Relaxed structures: Pt8Sn

Films of Pt8Sn with (001) faces were cut to different thicknesses. Each has the bulk's composition, and bare surfaces. The in-plane lattice was held at the bulk's, and all atoms relaxed.

The (001) surface of Pt8Sn (I4/mmm), 4.0 Å film, relaxed in r2SCAN:
18
Lattice="8.4108 0 0 0 8.4108 0 0 0 14.9831" pbc="T T F"
Sn 4.205 4.205 6.079
Pt 4.205 1.335 6.503
Pt 1.335 4.205 6.503
Pt 7.076 4.205 6.503
Pt 4.205 7.076 6.503
Pt 1.339 1.339 6.714
Pt 7.072 1.339 6.714
Pt 1.339 7.072 6.714
Pt 7.072 7.072 6.714
Pt 2.866 2.866 8.269
Pt 5.545 2.866 8.269
Pt 2.866 5.545 8.269
Pt 5.545 5.545 8.269
Pt 2.87 0 8.48
Pt 5.541 0 8.48
Pt 0 2.87 8.48
Pt 0 5.541 8.48
Sn 0 0 8.904

The (001) surface of Pt8Sn (I4/mmm), 4.0 Å film, relaxed in PBEsol:
18
Lattice="8.3744 0 0 0 8.3744 0 0 0 14.9831" pbc="T T F"
Sn 4.187 4.187 6.088
Pt 4.187 1.332 6.515
Pt 1.332 4.187 6.515
Pt 7.043 4.187 6.515
Pt 4.187 7.043 6.515
Pt 1.338 1.338 6.71
Pt 7.037 1.338 6.71
Pt 1.338 7.037 6.71
Pt 7.037 7.037 6.71
Pt 2.85 2.85 8.273
Pt 5.525 2.85 8.273
Pt 2.85 5.525 8.273
Pt 5.525 5.525 8.273
Pt 2.856 0 8.469
Pt 5.519 0 8.469
Pt 0 2.856 8.469
Pt 0 5.519 8.469
Sn 0 0 8.895

The (001) surface of Pt8Sn (I4/mmm), 5.9 Å film, relaxed in r2SCAN:
27
Lattice="8.4108 0 0 0 8.4108 0 0 0 16.9661" pbc="T T F"
Sn 4.205 4.205 6.253
Pt 1.404 1.404 6.524
Pt 7.007 1.404 6.524
Pt 1.404 7.007 6.524
Pt 7.007 7.007 6.524
Pt 4.205 1.394 6.623
Pt 1.394 4.205 6.623
Pt 7.017 4.205 6.623
Pt 4.205 7.017 6.623
Sn 0 0 8.483
Pt 2.748 0 8.483
Pt 5.663 0 8.483
Pt 0 2.748 8.483
Pt 2.83 2.83 8.483
Pt 5.581 2.83 8.483
Pt 2.83 5.581 8.483
Pt 5.581 5.581 8.483
Pt 0 5.663 8.483
Pt 4.205 1.394 10.343
Pt 1.394 4.205 10.343
Pt 7.017 4.205 10.343
Pt 4.205 7.017 10.343
Pt 1.404 1.404 10.442
Pt 7.007 1.404 10.442
Pt 1.404 7.007 10.442
Pt 7.007 7.007 10.442
Sn 4.205 4.205 10.713

The (001) surface of Pt8Sn (I4/mmm), 5.9 Å film, relaxed in PBEsol:
27
Lattice="8.3744 0 0 0 8.3744 0 0 0 16.9661" pbc="T T F"
Sn 4.187 4.187 6.244
Pt 1.405 1.405 6.541
Pt 6.97 1.405 6.541
Pt 1.405 6.97 6.541
Pt 6.97 6.97 6.541
Pt 4.187 1.383 6.632
Pt 1.383 4.187 6.632
Pt 6.991 4.187 6.632
Pt 4.187 6.991 6.632
Sn 0 0 8.483
Pt 2.746 0 8.483
Pt 5.628 0 8.483
Pt 0 2.746 8.483
Pt 2.819 2.819 8.483
Pt 5.556 2.819 8.483
Pt 0 5.628 8.483
Pt 2.819 5.556 8.483
Pt 5.556 5.556 8.483
Pt 4.187 1.383 10.335
Pt 1.383 4.187 10.335
Pt 6.991 4.187 10.335
Pt 4.187 6.991 10.335
Pt 1.405 1.405 10.425
Pt 6.97 1.405 10.425
Pt 1.405 6.97 10.425
Pt 6.97 6.97 10.425
Sn 4.187 4.187 10.722

The (001) surface of Pt8Sn (I4/mmm), 7.9 Å film, relaxed in r2SCAN:
36
Lattice="8.4108 0 0 0 8.4108 0 0 0 18.9492" pbc="T T F"
Sn 4.205 4.205 6.245
Pt 1.397 1.397 6.533
Pt 7.014 1.397 6.533
Pt 1.397 7.014 6.533
Pt 7.014 7.014 6.533
Pt 4.205 1.374 6.604
Pt 1.374 4.205 6.604
Pt 7.036 4.205 6.604
Pt 4.205 7.036 6.604
Sn 0 0 8.426
Pt 2.775 0 8.527
Pt 5.636 0 8.527
Pt 0 2.775 8.527
Pt 2.825 2.825 8.452
Pt 5.586 2.825 8.452
Pt 0 5.636 8.527
Pt 2.825 5.586 8.452
Pt 5.586 5.586 8.452
Pt 4.205 1.43 10.422
Pt 1.43 4.205 10.422
Pt 6.98 4.205 10.422
Pt 4.205 6.98 10.422
Pt 1.381 1.381 10.497
Pt 7.03 1.381 10.497
Sn 4.205 4.205 10.523
Pt 1.381 7.03 10.497
Pt 7.03 7.03 10.497
Pt 2.831 0 12.345
Pt 5.58 0 12.345
Pt 0 2.831 12.345
Pt 0 5.58 12.345
Pt 2.808 2.808 12.417
Pt 5.602 2.808 12.417
Pt 2.808 5.602 12.417
Pt 5.602 5.602 12.417
Sn 0 0 12.704

The (001) surface of Pt8Sn (I4/mmm), 7.9 Å film, relaxed in PBEsol:
36
Lattice="8.3744 0 0 0 8.3744 0 0 0 18.9492" pbc="T T F"
Sn 4.187 4.187 6.246
Pt 1.396 1.396 6.554
Pt 4.187 1.365 6.62
Pt 6.978 1.396 6.554
Pt 1.365 4.187 6.62
Pt 7.01 4.187 6.62
Pt 1.396 6.978 6.554
Pt 4.187 7.01 6.62
Pt 6.978 6.978 6.554
Sn 0 0 8.44
Pt 2.768 0 8.532
Pt 5.606 0 8.532
Pt 0 2.768 8.532
Pt 2.809 2.809 8.457
Pt 5.565 2.809 8.457
Pt 0 5.606 8.532
Pt 2.809 5.565 8.457
Pt 5.565 5.565 8.457
Pt 4.187 1.419 10.417
Pt 1.419 4.187 10.417
Pt 6.955 4.187 10.417
Pt 4.187 6.955 10.417
Pt 1.378 1.378 10.492
Pt 6.996 1.378 10.492
Sn 4.187 4.187 10.51
Pt 1.378 6.996 10.492
Pt 6.996 6.996 10.492
Pt 2.822 0 12.329
Pt 5.552 0 12.329
Pt 0 2.822 12.329
Pt 0 5.552 12.329
Pt 2.791 2.791 12.395
Pt 5.583 2.791 12.395
Pt 2.791 5.583 12.395
Pt 5.583 5.583 12.395
Sn 0 0 12.703
